Relaxed structures: TaVO5

Films of TaVO5 with (010) faces were cut to different thicknesses. Each has the bulk's composition, and bare surfaces. Indices refer to the conventional cell of the ordered crystal (P21/m). The in-plane lattice was held at the bulk's, and all atoms relaxed.

TaVO5 (P21/m), relaxed in PBEsol (GPAW):
{"group": "P2_1/m", "cell": {"a": 3.913, "b": 3.723, "c": 12.383, "beta": 90.01}, "sites": [["O", "2e", 0.0001, 0.75, 0.4343], ["O", "2e", 0.0069, 0.75, 0.7668], ["O", "2e", 0.0094, 0.25, 0.9347], ["O", "2e", 0.4898, 0.25, 0.3881], ["O", "2e", 0.4969, 0.25, 0.0922], ["Ta", "2e", 0.0329, 0.75, 0.6134], ["V", "2e", 0.0969, 0.75, 0.9077]]}
